Relaxed structures: Nb3As

Shear strain was applied to Nb3As between [001] and [110]. The strain is the decrease of the right angle between them, in hundredths of a radian. Only the atoms relaxed in the strained cells.

Nb3As (Pm-3n), +1.12% shear strain between [001] and [110], relaxed in PBEsol:
{"group": "C2/c", "cell": {"a": 7.188, "b": 7.188, "c": 5.083, "beta": 90.64}, "sites": [["As", "4d", 0.25, 0.25, 0.5], ["Nb", "4e", 0, 0.4998, 0.75], ["Nb", "8f", 0.125, 0.125, 0.9998]]}

Nb3As (Pm-3n), +2.25% shear strain between [001] and [110], relaxed in PBEsol:
{"group": "C2/c", "cell": {"a": 7.188, "b": 7.188, "c": 5.083, "beta": 91.29}, "sites": [["As", "4d", 0.25, 0.25, 0.5], ["Nb", "4e", 0, 0.4997, 0.75], ["Nb", "8f", 0.125, 0.125, 0.9997]]}

Nb3As (Pm-3n), +3.38% shear strain between [001] and [110], relaxed in PBEsol:
{"group": "C2/c", "cell": {"a": 7.189, "b": 7.188, "c": 5.083, "beta": 91.94}, "sites": [["As", "4d", 0.25, 0.25, 0.5], ["Nb", "4e", 0, 0.4996, 0.75], ["Nb", "8f", 0.125, 0.1249, 0.9996]]}
